Relaxed structures: ZnS

Biaxial strain was applied to ZnS in the (001) plane. Positive strain is tensile. The atoms and the rest of the lattice relaxed, so that the only stress is the imposed one.

ZnS (F-43m), -2.4% biaxial strain in the (001) plane, relaxed in PBE (VASP):
{"group": "I-4m2", "cell": {"a": 3.758, "c": 5.595}, "sites": [["S", "2d", 0, 0.5, 0.75], ["Zn", "2a", 0, 0, 0]]}

ZnS (F-43m), -2.4% biaxial strain in the (001) plane, relaxed in LDA (ABINIT):
{"group": "I-4m2", "cell": {"a": 3.655, "c": 5.447}, "sites": [["S", "2d", 0, 0.5, 0.75], ["Zn", "2a", 0, 0, 0]]}

ZnS (F-43m), -1.2% biaxial strain in the (001) plane, relaxed in PBE (VASP):
{"group": "I-4m2", "cell": {"a": 3.804, "c": 5.52}, "sites": [["S", "2d", 0, 0.5, 0.75], ["Zn", "2a", 0, 0, 0]]}

ZnS (F-43m), -1.2% biaxial strain in the (001) plane, relaxed in LDA (ABINIT):
{"group": "I-4m2", "cell": {"a": 3.7, "c": 5.372}, "sites": [["S", "2d", 0, 0.5, 0.75], ["Zn", "2a", 0, 0, 0]]}

ZnS (F-43m), +1.2% biaxial strain in the (001) plane, relaxed in PBE (VASP):
{"group": "I-4m2", "cell": {"a": 3.896, "c": 5.369}, "sites": [["S", "2d", 0, 0.5, 0.75], ["Zn", "2a", 0, 0, 0]]}

ZnS (F-43m), +1.2% biaxial strain in the (001) plane, relaxed in LDA (ABINIT):
{"group": "I-4m2", "cell": {"a": 3.789, "c": 5.217}, "sites": [["S", "2d", 0, 0.5, 0.75], ["Zn", "2a", 0, 0, 0]]}

ZnS (F-43m), +2.4% biaxial strain in the (001) plane, relaxed in PBE (VASP):
{"group": "I-4m2", "cell": {"a": 3.943, "c": 5.292}, "sites": [["S", "2d", 0, 0.5, 0.75], ["Zn", "2a", 0, 0, 0]]}

ZnS (F-43m), +2.4% biaxial strain in the (001) plane, relaxed in LDA (ABINIT):
{"group": "I-4m2", "cell": {"a": 3.834, "c": 5.135}, "sites": [["S", "2d", 0, 0.5, 0.75], ["Zn", "2a", 0, 0, 0]]}

ZnS (F-43m), +2.4% biaxial strain in the (001) plane, other dimensions held, relaxed in PBE (VASP):
{"group": "I-4m2", "cell": {"a": 3.943, "c": 5.445}, "sites": [["S", "2d", 0, 0.5, 0.75], ["Zn", "2a", 0, 0, 0]]}

ZnS (F-43m), +2.4% biaxial strain in the (001) plane, other dimensions held, relaxed in LDA (ABINIT):
{"group": "I-4m2", "cell": {"a": 3.834, "c": 5.296}, "sites": [["S", "2d", 0, 0.5, 0.75], ["Zn", "2a", 0, 0, 0]]}
